Relaxed structures from a DFT study of Zn on Ta's site in LiTaO3 (R3c)

They can include metastable forms and reference structures, such as a clean host or a free molecule. Learned potentials proposed many of the starting structures, and made any amorphous part.

A periodic cell (Li38O114Ta37Zn, charge +1), relaxed in r2SCAN:
190
Lattice="7.706 10.3812 4.6005 12.8434 -1.483 -4.6005 -5.1374 11.8642 -4.6005" pbc="T T T"
O 6.121 10.49 -7.658
O 8.848 11.407 -7.338
Li 5.175 8.857 -6.954
Li 10.559 8.875 -6.85
Li 7.689 13.257 -6.71
O 8.95 10.155 -6.595
Ta 10.288 5.971 -6.219
Ta 2.618 10.354 -6.204
Ta 10.252 14.828 -6.183
Zn 6.992 10.48 -5.932
O 9.629 7.584 -5.333
O 12.194 3.032 -5.232
O 9.258 4.663 -5.241
O 6.774 5.729 -5.226
O 11.888 5.755 -5.209
O 4.409 7.412 -5.19
O 6.607 8.833 -5.165
O 1.588 9.063 -5.226
O 11.87 9.059 -5.246
O -0.923 10.172 -5.221
O 4.235 10.191 -5.214
O 9.461 10.412 -5.247
O 1.932 11.903 -5.234
O 12.231 11.909 -5.233
O 6.911 12.149 -5.158
O 4.139 13.526 -5.235
O 9.249 13.546 -5.206
O 11.909 14.585 -5.238
O 6.784 14.741 -5.178
O 9.648 16.383 -5.229
O 11.854 17.961 -5.214
Li 12.765 -1.413 -4.59
Li 10.28 2.987 -4.561
Li 7.734 7.414 -4.639
Li 12.868 7.421 -4.571
Li 0.054 11.79 -4.567
Li 10.326 12.006 -4.575
Li 12.672 16.238 -4.558
Li 2.57 7.417 -4.525
Li 5.097 11.932 -4.481
Li 7.731 16.328 -4.532
Ta 15.255 17.522 -4.131
Ta -2.359 13.347 -3.991
Ta 10.285 0.009 -3.87
Ta 7.746 4.462 -3.9
Ta 12.856 4.456 -3.885
Ta 0.048 8.877 -3.9
Ta 5.189 8.871 -3.882
Ta 10.287 8.875 -3.893
Ta 2.567 13.283 -3.945
Ta 7.66 13.328 -3.866
Ta 12.862 13.346 -3.87
Ta 10.267 17.796 -3.878
O 5.797 1.542 -2.95
O -1.629 8.689 -2.952
O 8.622 8.691 -2.959
O 10.878 10.443 -2.978
O -1.452 12.01 -2.976
O 8.621 -0.199 -2.927
O 10.942 1.528 -2.901
O 3.58 3.109 -2.913
O 8.719 3.145 -2.938
O 13.841 3.118 -2.926
O 11.188 4.246 -2.938
O 6.068 4.276 -2.921
O 3.222 5.951 -2.889
O 8.36 5.997 -2.931
O 13.478 5.987 -2.912
O 0.998 7.55 -2.916
O 11.264 7.587 -2.932
O 3.454 8.66 -2.918
O 13.764 8.694 -2.92
O 0.681 10.418 -2.93
O 5.775 10.431 -2.905
O 16.06 10.431 -2.909
O 3.59 12.025 -2.931
O 8.69 12.044 -2.895
O 13.848 12.018 -2.916
O 11.199 13.133 -2.938
O 0.961 13.159 -2.919
O 16.321 13.158 -2.911
O 3.276 14.841 -2.944
O -1.929 14.868 -2.929
O 8.355 14.929 -2.91
O 13.487 14.883 -2.935
O 1.012 16.43 -2.945
O 6.136 16.494 -2.898
O 11.289 16.471 -2.943
O 16.381 16.548 -2.934
O 3.48 17.582 -2.911
O 8.635 17.615 -2.917
O 13.78 17.601 -2.918
O 10.945 19.332 -2.929
O 6.092 7.552 -2.827
O 6.051 13.193 -2.817
Li 7.736 1.49 -2.312
Li 0.009 5.93 -2.261
Li 10.273 5.924 -2.254
Li 15.42 5.929 -2.271
Li 2.602 10.351 -2.275
Li 7.715 10.378 -2.294
Li 12.829 10.391 -2.273
Li 10.265 14.824 -2.281
Li 7.692 19.276 -2.252
Li 5.124 5.952 -2.235
Li -0.013 14.828 -2.229
Li 5.199 14.834 -2.239
Li 15.399 14.838 -2.234
Ta 2.611 16.153 -1.697
Ta -0.002 2.982 -1.574
Ta 5.203 3.025 -1.647
Ta 10.319 2.986 -1.57
Ta 2.591 7.438 -1.585
Ta 7.703 7.422 -1.589
Ta 12.861 7.423 -1.57
Ta 17.981 7.429 -1.566
Ta 0.059 11.871 -1.572
Ta 5.142 11.868 -1.561
Ta 10.267 11.869 -1.585
Ta 15.419 11.865 -1.565
Ta 7.73 16.289 -1.584
Ta 12.829 16.329 -1.552
Ta 5.138 20.768 -1.563
O 4.213 1.609 -0.661
O 17.326 8.962 -0.655
O 1.772 17.719 -0.663
O 1.914 0.047 -0.583
O 6.805 2.764 -0.637
O 4.503 4.481 -0.621
O 9.619 4.518 -0.629
O 1.543 6.105 -0.62
O 6.724 6.101 -0.592
O 11.839 6.113 -0.611
O 4.217 7.188 -0.599
O 9.343 7.22 -0.6
O 14.5 7.224 -0.619
O 1.934 8.946 -0.6
O 7.079 8.948 -0.604
O 12.192 8.947 -0.62
O 4.145 10.537 -0.599
O 9.276 10.539 -0.622
O 14.41 10.544 -0.613
O 19.535 10.558 -0.634
O 11.918 11.636 -0.64
O 1.691 11.66 -0.614
O 6.785 11.666 -0.594
O 17.063 11.679 -0.624
O 4.477 13.394 -0.585
O 9.634 13.389 -0.616
O 14.769 13.406 -0.617
O 1.58 14.957 -0.637
O 6.691 15.016 -0.599
O 11.847 14.964 -0.626
O 4.194 16.125 -0.617
O 9.365 16.106 -0.595
O 7.09 17.861 -0.636
O 1.611 2.714 -0.525
O 4.097 19.497 -0.519
O 1.658 20.573 -0.533
Li 7.712 4.461 -0.052
Li 2.538 4.464 0.047
Li 5.154 8.893 0.033
Li 15.419 8.915 0.028
Li 12.846 13.323 -0.019
Li 7.707 13.368 0.032
Li 5.191 17.812 0.022
Li 10.262 8.902 0.052
Li 2.576 13.329 0.079
Ta 5.136 5.922 0.731
Ta 10.279 5.926 0.721
Ta 2.583 10.378 0.735
Ta 7.717 10.404 0.721
Ta 12.851 10.371 0.725
Ta 5.12 14.833 0.728
Ta 10.291 14.832 0.725
O 3.494 5.72 1.683
O 5.793 7.449 1.695
O 10.883 7.458 1.717
O 3.591 9.052 1.694
O 8.724 9.072 1.681
O 13.849 9.055 1.682
O 6.084 10.16 1.699
O 11.2 10.174 1.702
O 8.362 11.922 1.694
O 6.143 13.53 1.692
O 8.647 14.609 1.699
O 5.75 16.394 1.678
Li 7.718 7.425 1.899
Li 10.283 11.864 2.239
Li 5.138 11.867 2.352

A periodic cell (Li38O114Ta37Zn, charge -2, atomic moments summing to 0.9 μB), relaxed in r2SCAN:
190
Lattice="7.706 10.3812 4.6005 12.8434 -1.483 -4.6005 -5.1374 11.8642 -4.6005" pbc="T T T"
Li 7.714 10.366 -8.948
O 8.387 8.908 -7.573
O 8.63 11.694 -7.557
O 6.12 10.525 -7.539
Li 10.184 8.956 -6.851
Li 5.264 8.915 -6.817
Li 7.682 13.228 -6.818
Ta 10.269 5.928 -6.183
Ta 2.581 10.38 -6.178
Zn 7.681 10.374 -6.188
Ta 10.275 14.822 -6.177
O 12.207 3.01 -5.228
O 9.274 4.597 -5.223
O 6.787 5.719 -5.229
O 11.922 5.722 -5.227
O 4.474 7.439 -5.213
O 9.634 7.437 -5.195
O 6.673 8.996 -5.174
O 1.564 9.068 -5.22
O 11.81 9.079 -5.215
O -0.928 10.172 -5.229
O 4.201 10.177 -5.198
O 9.446 10.167 -5.247
O 1.924 11.916 -5.228
O 12.195 11.912 -5.233
O 7.037 12.001 -5.184
O 4.144 13.513 -5.223
O 9.288 13.531 -5.189
O 11.931 14.626 -5.224
O 6.784 14.678 -5.196
O 9.644 16.372 -5.229
O 11.844 17.96 -5.223
Li 10.28 2.953 -4.553
Li 7.705 7.432 -4.627
Li 12.827 7.413 -4.564
Li 5.166 11.849 -4.62
Li -0.01 11.861 -4.57
Li 10.248 11.872 -4.592
Li 12.858 16.319 -4.558
Li 2.58 7.438 -4.546
Li 7.732 16.294 -4.54
Ta 7.707 4.448 -3.878
Ta 12.874 4.446 -3.899
Ta -0.019 8.865 -3.899
Ta 5.241 8.903 -3.928
Ta 10.264 8.888 -3.857
Ta 2.58 13.347 -3.891
Ta 7.656 13.264 -3.924
Ta 12.845 13.337 -3.884
Ta 10.279 17.804 -3.877
Ta 15.435 17.817 -3.851
Ta 10.303 -0.033 -3.844
Ta -2.616 13.352 -3.85
O 8.616 -0.203 -2.922
O 5.794 1.529 -2.927
O 10.92 1.536 -2.914
O 3.581 3.119 -2.93
O 8.709 3.131 -2.922
O 13.854 3.125 -2.922
O 6.062 4.247 -2.928
O 11.208 4.239 -2.933
O 3.217 5.956 -2.906
O 8.357 5.983 -2.923
O 13.498 5.976 -2.92
O 6.128 7.547 -2.873
O 0.998 7.569 -2.924
O 11.291 7.554 -2.921
O -1.657 8.682 -2.923
O 3.489 8.66 -2.927
O 8.615 8.711 -2.923
O 13.762 8.689 -2.924
O 0.624 10.421 -2.925
O 5.779 10.437 -2.899
O 10.93 10.407 -2.892
O 16.052 10.428 -2.926
O -1.572 12.024 -2.919
O 3.566 12.021 -2.919
O 8.718 12.02 -2.905
O 13.845 12.015 -2.932
O 0.924 13.141 -2.927
O 11.197 13.13 -2.919
O 16.326 13.147 -2.918
O 6.044 13.172 -2.865
O -1.912 14.894 -2.922
O 3.221 14.873 -2.935
O 8.341 14.912 -2.921
O 13.486 14.862 -2.922
O 16.42 16.44 -2.923
O 1.001 16.457 -2.928
O 6.124 16.492 -2.906
O 11.274 16.467 -2.928
O 3.484 17.585 -2.931
O 8.631 17.606 -2.924
O 13.758 17.569 -2.924
O 10.928 19.328 -2.919
Li 7.719 1.485 -2.269
Li 0.014 5.93 -2.257
Li 5.132 5.917 -2.255
Li 10.279 5.923 -2.274
Li 15.417 5.932 -2.253
Li 2.575 10.358 -2.301
Li 7.7 10.39 -2.268
Li 12.852 10.379 -2.258
Li -0.005 14.825 -2.271
Li 5.13 14.846 -2.253
Li 10.255 14.819 -2.295
Li 15.405 14.829 -2.263
Li 7.699 19.269 -2.254
Ta 0.007 2.957 -1.577
Ta 5.134 2.952 -1.573
Ta 10.301 2.977 -1.583
Ta 7.689 7.401 -1.577
Ta 12.848 7.409 -1.578
Ta 17.99 7.421 -1.572
Ta 2.602 7.451 -1.611
Ta -0.002 11.863 -1.607
Ta 5.134 11.872 -1.579
Ta 10.273 11.861 -1.578
Ta 15.424 11.863 -1.57
Ta 2.561 16.314 -1.575
Ta 7.729 16.266 -1.608
Ta 12.839 16.318 -1.581
Ta 5.125 20.76 -1.573
O 4.131 19.41 -0.652
O 1.934 0.048 -0.627
O 4.153 1.639 -0.638
O 1.668 2.767 -0.648
O 6.794 2.763 -0.628
O 4.501 4.501 -0.626
O 9.626 4.51 -0.635
O 1.569 6.104 -0.63
O 6.722 6.078 -0.603
O 11.851 6.086 -0.617
O 4.224 7.204 -0.613
O 9.359 7.218 -0.634
O 14.5 7.216 -0.625
O 1.917 8.95 -0.624
O 7.061 8.94 -0.615
O 12.201 8.94 -0.623
O 17.333 8.953 -0.632
O 4.127 10.54 -0.618
O 9.269 10.537 -0.616
O 14.405 10.536 -0.627
O 19.544 10.549 -0.62
O 1.633 11.652 -0.624
O 6.78 11.655 -0.613
O 11.925 11.659 -0.617
O 17.057 11.664 -0.633
O 4.471 13.386 -0.599
O 9.626 13.389 -0.619
O 14.761 13.392 -0.62
O 1.569 14.973 -0.628
O 6.699 14.99 -0.613
O 11.839 14.977 -0.627
O 4.218 16.094 -0.628
O 9.363 16.112 -0.612
O 1.911 17.823 -0.645
O 7.072 17.847 -0.631
O 1.646 20.54 -0.626
Li 7.717 4.437 0.045
Li 2.581 4.454 0.026
Li 5.135 8.897 0.038
Li 10.277 8.895 0.043
Li 15.416 8.913 0.039
Li 2.556 13.339 0.049
Li 7.704 13.346 0.037
Li 12.845 13.348 0.04
Li 5.14 17.778 0.015
Ta 5.134 5.93 0.728
Ta 10.27 5.937 0.717
Ta 2.571 10.376 0.716
Ta 7.705 10.378 0.723
Ta 12.844 10.378 0.725
Ta 5.136 14.825 0.727
Ta 10.278 14.827 0.719
O 3.496 5.737 1.681
O 5.786 7.462 1.676
O 10.916 7.471 1.662
O 3.571 9.056 1.673
O 8.703 9.053 1.678
O 13.84 9.053 1.676
O 6.054 10.178 1.677
O 11.193 10.174 1.673
O 8.355 11.908 1.677
O 6.14 13.498 1.676
O 8.626 14.618 1.667
O 5.792 16.347 1.682
Li 7.704 7.401 2.366
Li 5.131 11.867 2.366
Li 10.285 11.862 2.361

A periodic cell (Li38O114Ta37Zn, atomic moments summing to 0.8 μB), relaxed in r2SCAN:
190
Lattice="7.706 10.3812 4.6005 12.8434 -1.483 -4.6005 -5.1374 11.8642 -4.6005" pbc="T T T"
Li 7.71 10.353 -9.176
O 5.938 10.431 -7.664
O 8.38 8.983 -7.603
O 8.62 11.826 -7.617
Li 5.057 8.855 -7.019
Li 10.22 8.875 -6.96
Li 7.695 13.379 -6.832
Zn 7.453 10.72 -6.559
Ta 10.28 5.918 -6.173
Ta 2.581 10.387 -6.191
Ta 10.283 14.821 -6.175
O 4.305 10.152 -5.252
O 12.205 3.007 -5.208
O 9.28 4.598 -5.212
O 6.825 5.739 -5.214
O 11.949 5.71 -5.221
O 9.682 7.437 -5.156
O 4.633 7.549 -5.223
O 1.609 9.069 -5.19
O 11.755 9.097 -5.195
O -0.913 10.169 -5.221
O 1.944 11.896 -5.206
O 12.177 11.926 -5.213
O 6.981 12.061 -5.208
O 4.134 13.502 -5.194
O 9.291 13.525 -5.196
O 11.935 14.646 -5.206
O 6.789 14.697 -5.205
O 9.654 16.373 -5.216
O 11.855 17.968 -5.201
O 7.824 9.408 -5.089
O 9.034 9.991 -4.985
Li 10.275 2.956 -4.557
Li 2.537 7.377 -4.595
Li 12.87 7.39 -4.57
Li 0.007 11.852 -4.578
Li 5.16 11.86 -4.576
Li 12.876 16.342 -4.567
Li 10.288 11.979 -4.463
Li 7.736 16.29 -4.526
Li 7.822 7.332 -4.445
Ta 10.238 0.006 -3.902
Ta 7.71 4.426 -3.862
Ta -0.007 8.87 -3.892
Ta 2.566 13.349 -3.862
Ta 7.645 13.272 -3.932
Ta -2.594 13.373 -3.878
Ta 12.849 13.357 -3.885
Ta 10.276 17.771 -3.862
Ta 15.45 17.86 -3.854
Ta 12.817 4.435 -3.846
Ta 10.378 8.772 -3.757
Ta 4.974 8.924 -3.788
O 6.187 7.662 -2.994
O 5.802 10.434 -2.96
O 8.579 -0.182 -2.933
O 5.78 1.528 -2.928
O 10.903 1.519 -2.91
O 3.584 3.138 -2.933
O 8.706 3.115 -2.907
O 13.844 3.127 -2.898
O 6.061 4.246 -2.921
O 11.175 4.234 -2.915
O 3.222 6.024 -2.94
O 8.339 5.976 -2.912
O 13.509 5.951 -2.894
O 11.301 7.434 -2.856
O 1.005 7.564 -2.903
O -1.643 8.679 -2.913
O 13.738 8.661 -2.925
O 3.417 8.756 -2.869
O 0.598 10.428 -2.905
O 10.919 10.412 -2.936
O 16.025 10.429 -2.934
O -1.623 12.031 -2.883
O 3.554 12.008 -2.908
O 8.727 12.017 -2.928
O 13.836 12.025 -2.928
O 0.9 13.133 -2.914
O 11.2 13.139 -2.919
O 16.318 13.145 -2.922
O 6.039 13.161 -2.862
O -1.893 14.908 -2.931
O 3.207 14.868 -2.912
O 8.332 14.904 -2.925
O 13.504 14.886 -2.904
O 1.004 16.478 -2.929
O 6.113 16.469 -2.878
O 11.295 16.493 -2.88
O 16.432 16.493 -2.895
O 3.481 17.583 -2.914
O 8.627 17.597 -2.918
O 13.779 17.608 -2.909
O 10.902 19.331 -2.92
O 8.717 8.653 -2.807
Li 7.694 1.487 -2.251
Li -0.022 5.916 -2.26
Li 5.15 5.943 -2.274
Li 15.433 5.916 -2.253
Li 7.719 10.366 -2.275
Li 12.853 10.374 -2.255
Li 0.008 14.843 -2.275
Li 10.257 14.831 -2.281
Li 15.44 14.839 -2.265
Li 10.247 5.863 -2.197
Li 2.488 10.432 -2.197
Li 5.121 14.833 -2.239
Li 7.703 19.26 -2.249
Ta 0.005 2.96 -1.572
Ta 5.131 2.965 -1.569
Ta 17.973 7.427 -1.577
Ta -0.039 11.877 -1.596
Ta 5.131 11.875 -1.574
Ta 10.264 11.868 -1.57
Ta 15.394 11.872 -1.585
Ta 2.562 16.335 -1.561
Ta 7.718 16.251 -1.606
Ta 12.902 16.312 -1.581
Ta 5.14 20.765 -1.577
Ta 10.281 2.947 -1.55
Ta 2.521 7.359 -1.528
Ta 7.712 7.417 -1.549
Ta 12.891 7.377 -1.525
O 1.685 2.78 -0.677
O 17.287 8.978 -0.695
O 17.045 11.681 -0.653
O 1.941 0.057 -0.635
O 4.157 1.634 -0.63
O 6.787 2.747 -0.619
O 4.484 4.497 -0.622
O 9.626 4.502 -0.623
O 1.573 6.04 -0.59
O 6.679 6.083 -0.645
O 11.871 6.071 -0.567
O 4.212 7.214 -0.643
O 9.346 7.193 -0.588
O 14.535 7.217 -0.606
O 1.901 8.918 -0.608
O 7.044 8.939 -0.609
O 12.209 8.92 -0.616
O 4.111 10.536 -0.625
O 9.27 10.541 -0.618
O 14.402 10.535 -0.626
O 19.541 10.551 -0.624
O 1.599 11.628 -0.621
O 6.778 11.645 -0.624
O 11.921 11.639 -0.629
O 4.475 13.378 -0.595
O 9.647 13.4 -0.612
O 14.751 13.4 -0.619
O 1.556 14.984 -0.623
O 6.697 14.982 -0.599
O 11.863 15.041 -0.599
O 4.214 16.096 -0.615
O 9.367 16.097 -0.626
O 1.922 17.84 -0.622
O 7.095 17.844 -0.622
O 4.145 19.428 -0.635
O 1.646 20.547 -0.65
Li 7.702 4.444 0.039
Li 15.416 8.904 0.039
Li 2.545 13.331 0.033
Li 7.702 13.342 0.041
Li 12.832 13.35 0.046
Li 5.151 17.788 0.023
Li 2.582 4.424 0.063
Li 5.12 8.897 0.058
Li 10.279 8.89 0.056
Ta 5.132 5.933 0.723
Ta 10.277 5.92 0.747
Ta 2.557 10.37 0.727
Ta 7.7 10.38 0.727
Ta 12.848 10.379 0.724
Ta 5.131 14.825 0.732
Ta 10.276 14.845 0.727
O 3.488 5.737 1.678
O 5.769 7.471 1.663
O 10.919 7.461 1.682
O 3.56 9.043 1.668
O 8.707 9.061 1.683
O 13.847 9.054 1.706
O 6.051 10.181 1.673
O 11.196 10.169 1.669
O 8.347 11.918 1.669
O 6.14 13.508 1.683
O 8.631 14.641 1.676
O 5.78 16.353 1.692
Li 5.119 11.864 2.326
Li 10.278 11.87 2.337
Li 7.689 7.417 2.358

A periodic cell (Li38O114Ta37Zn, charge +2, atomic moments summing to 0.9 μB), relaxed in r2SCAN:
190
Lattice="7.706 10.3812 4.6005 12.8434 -1.483 -4.6005 -5.1374 11.8642 -4.6005" pbc="T T T"
Zn 7.693 10.387 -7.658
O 8.507 8.741 -7.473
O 5.856 10.457 -7.497
O 8.693 11.932 -7.53
Li 5.028 8.835 -6.959
Li 10.321 8.869 -6.908
Li 7.702 13.401 -6.868
Ta 10.263 5.921 -6.174
Ta 2.549 10.383 -6.179
Ta 10.291 14.845 -6.178
O 4.654 7.573 -5.251
O 12.181 3.008 -5.194
O 9.277 4.599 -5.2
O 6.814 5.723 -5.21
O 11.907 5.724 -5.2
O 9.614 7.475 -5.209
O 1.564 9.059 -5.192
O 11.679 9.142 -5.245
O -0.93 10.175 -5.202
O 4.238 10.152 -5.213
O 1.908 11.9 -5.202
O 12.17 11.952 -5.214
O 4.123 13.464 -5.205
O 9.279 13.55 -5.179
O 6.786 14.483 -5.23
O 11.926 14.652 -5.199
O 9.627 16.379 -5.214
O 11.833 17.965 -5.196
O 7.779 10.457 -5.071
O 9.129 10.479 -5.075
O 7.187 11.691 -5.122
Li 10.266 2.938 -4.588
Li 12.845 7.398 -4.552
Li 5.111 11.813 -4.55
Li -0.029 11.871 -4.584
Li 7.682 16.318 -4.626
Li 12.856 16.34 -4.579
Li 2.468 7.382 -4.538
Li 10.309 12.017 -4.494
Li 7.809 7.243 -4.435
Ta 10.212 -0.021 -3.877
Ta 7.701 4.409 -3.877
Ta -0.008 8.914 -3.851
Ta 2.549 13.35 -3.88
Ta -2.556 13.413 -3.893
Ta 12.858 13.365 -3.876
Ta 15.45 17.749 -3.884
Ta 10.259 17.775 -3.856
Ta 12.805 4.442 -3.842
Ta 10.298 8.816 -3.82
Ta 4.937 8.907 -3.78
Ta 7.775 13.438 -3.799
O 6.141 7.633 -2.997
O 8.578 8.699 -2.976
O 5.783 10.422 -2.974
O 8.554 -0.184 -2.929
O 5.772 1.539 -2.931
O 10.909 1.5 -2.913
O 8.698 3.096 -2.901
O 13.845 3.15 -2.889
O 3.58 3.151 -2.935
O 6.056 4.249 -2.925
O 11.185 4.219 -2.876
O 3.197 6.029 -2.933
O 8.337 5.974 -2.927
O 13.464 5.984 -2.905
O 11.246 7.539 -2.885
O 0.986 7.567 -2.905
O -1.653 8.672 -2.904
O 13.727 8.678 -2.927
O 3.378 8.752 -2.857
O 0.604 10.434 -2.882
O 10.882 10.416 -2.932
O 16.027 10.431 -2.939
O -1.589 12.048 -2.93
O 3.557 12.016 -2.916
O 8.707 12.035 -2.893
O 13.834 12.026 -2.926
O 0.9 13.147 -2.907
O 6.079 13.121 -2.949
O 11.199 13.142 -2.914
O 16.324 13.129 -2.932
O -1.876 14.937 -2.939
O 3.209 14.867 -2.926
O 8.408 14.911 -2.873
O 13.499 14.89 -2.898
O 16.418 16.397 -2.935
O 1.003 16.479 -2.941
O 6.147 16.46 -2.929
O 11.28 16.5 -2.874
O 3.483 17.572 -2.943
O 8.605 17.602 -2.905
O 13.772 17.587 -2.938
O 10.874 19.335 -2.915
Li 7.66 1.473 -2.262
Li -0.031 5.921 -2.268
Li 5.125 5.94 -2.27
Li 15.403 5.932 -2.255
Li 7.685 10.381 -2.302
Li 12.832 10.38 -2.262
Li 5.134 14.827 -2.265
Li 15.426 14.796 -2.263
Li 0.014 14.864 -2.268
Li 7.685 19.293 -2.262
Li 10.257 5.874 -2.211
Li 2.481 10.443 -2.187
Li 10.325 14.859 -2.206
Ta 10.247 2.911 -1.578
Ta -0.011 2.975 -1.562
Ta 5.133 2.981 -1.58
Ta 7.695 7.407 -1.592
Ta 17.966 7.411 -1.562
Ta 15.396 11.848 -1.581
Ta -0.049 11.916 -1.589
Ta 5.11 11.873 -1.596
Ta 10.287 11.872 -1.571
Ta 2.573 16.309 -1.585
Ta 12.896 16.321 -1.586
Ta 5.136 20.761 -1.566
Ta 2.504 7.363 -1.518
Ta 12.874 7.415 -1.542
Ta 7.678 16.359 -1.545
O 4.142 1.642 -0.656
O 1.68 2.789 -0.682
O 6.672 6.108 -0.655
O 17.292 8.965 -0.671
O 1.91 17.834 -0.656
O 4.13 19.402 -0.662
O 1.887 0.04 -0.606
O 6.785 2.755 -0.624
O 4.484 4.509 -0.626
O 9.655 4.463 -0.613
O 1.543 6.046 -0.59
O 11.832 6.094 -0.619
O 4.192 7.216 -0.63
O 9.329 7.203 -0.629
O 14.497 7.221 -0.602
O 1.887 8.924 -0.595
O 7.034 8.945 -0.642
O 12.19 8.945 -0.618
O 4.113 10.547 -0.627
O 9.283 10.528 -0.622
O 14.395 10.53 -0.622
O 19.562 10.516 -0.603
O 1.587 11.634 -0.618
O 6.78 11.663 -0.646
O 11.924 11.655 -0.621
O 17.046 11.663 -0.647
O 4.496 13.392 -0.635
O 9.643 13.401 -0.607
O 14.76 13.394 -0.621
O 1.556 14.989 -0.624
O 6.693 14.997 -0.626
O 11.835 15.056 -0.609
O 4.215 16.1 -0.626
O 9.331 16.121 -0.604
O 7.034 17.866 -0.603
O 1.647 20.585 -0.604
Li 2.572 4.445 0.043
Li 7.703 4.452 0.037
Li 15.402 8.896 0.043
Li 2.555 13.335 0.042
Li 7.693 13.374 0.049
Li 12.827 13.362 0.045
Li 5.128 17.785 0.042
Li 5.103 8.886 0.063
Li 10.289 8.885 0.059
Ta 7.696 10.385 0.637
Ta 5.127 5.937 0.725
Ta 10.275 5.924 0.722
Ta 2.546 10.372 0.724
Ta 12.836 10.384 0.734
Ta 5.128 14.831 0.729
Ta 10.263 14.847 0.731
O 3.485 5.756 1.689
O 5.771 7.474 1.672
O 10.897 7.47 1.667
O 3.569 9.064 1.672
O 8.667 9.105 1.73
O 13.822 9.057 1.71
O 6.103 10.18 1.724
O 11.185 10.17 1.683
O 8.314 11.865 1.724
O 6.141 13.508 1.678
O 8.615 14.62 1.676
O 5.781 16.35 1.698
Li 7.707 7.399 2.314
Li 5.11 11.86 2.324
Li 10.274 11.888 2.314
Li 7.698 10.38 3.359

A periodic cell (Li16O48Ta15Zn, charge +2, atomic moments summing to 0.9 μB), relaxed in r2SCAN:
80
Lattice="5.1374 -8.8982 0 -5.1374 -8.8982 0 -5.1374 -2.9661 -9.201" pbc="T T T"
Li -5.154 -11.898 -9.161
Li -2.563 -16.299 -9.149
Li -2.578 -7.451 -9.139
Ta -5.16 -14.854 -8.484
Ta -7.738 -10.368 -8.476
Ta -2.594 -10.442 -8.464
Ta -5.105 -5.914 -8.455
O -4.207 -19.168 -7.568
O -6.762 -15.109 -7.457
O -1.615 -15.003 -7.475
O -4.595 -13.304 -7.48
O -1.837 -11.823 -7.472
O -4.295 -10.594 -7.517
O -1.927 -8.924 -7.482
O -7.029 -8.807 -7.523
O -4.122 -7.314 -7.508
O -4.114 -16.086 -7.442
O -6.802 -11.69 -7.444
O -4.349 -4.557 -7.425
Zn -0.003 -11.807 -7.182
Li -5.147 -8.907 -6.95
Li -5.144 -17.675 -6.886
Li -2.716 -13.424 -6.945
Li -2.513 -4.531 -6.886
Ta -2.491 -16.331 -6.201
Ta -5.185 -11.825 -6.206
Ta -2.624 -7.493 -6.196
O -3.545 -17.566 -5.155
Li -5.156 -14.864 -5.207
O -3.092 -14.684 -5.246
O -6.267 -13.158 -5.23
O -3.543 -12.111 -5.179
O -5.843 -10.334 -5.191
O -3.563 -8.823 -5.189
O -0.911 -7.782 -5.246
O -6.012 -7.611 -5.193
O -3.182 -5.944 -5.173
O 1.391 -11.891 -5.085
O -0.508 -10.66 -5.136
O 0.082 -11.818 -4.698
Li -2.565 -10.467 -4.522
Li 2.573 -10.272 -4.477
Li -5.025 -6.094 -4.396
Ta -5.142 -8.94 -3.908
Ta -2.818 -13.377 -3.763
Ta 0.07 -8.764 -3.795
Ta -2.498 -4.593 -3.794
O -1.569 -14.6 -2.971
O 0.9 -13.606 -2.961
O -1.969 -11.832 -2.966
O -1.607 -18.034 -2.85
O 1.026 -10.188 -2.905
O -1.605 -9.146 -2.929
O -4.541 -7.418 -2.865
O 0.711 -7.314 -2.857
O -1.98 -2.969 -2.91
O -4.361 -13.5 -2.822
O -4.163 -10.208 -2.841
O -1.587 -5.877 -2.839
Li -0.021 -11.887 -2.293
Li -2.605 -7.491 -2.231
Li 2.624 -7.408 -2.218
Li -0.077 -2.918 -2.172
Ta -0.005 -14.819 -1.561
Ta -2.555 -10.413 -1.573
Ta 2.531 -10.41 -1.553
Ta -0.029 -5.955 -1.455
Li -5.148 -8.91 -1.039
O -3.47 -6.108 -0.665
O -1.04 -16.16 -0.639
O -0.667 -13.304 -0.6
O -3.559 -11.733 -0.61
O 1.549 -11.734 -0.589
O -0.919 -10.609 -0.605
O -3.205 -8.855 -0.628
O 1.883 -8.864 -0.63
O -0.989 -7.312 -0.575
O 1.637 -6.128 -0.581
O -0.683 -4.426 -0.558
O -0.922 -1.718 -0.611
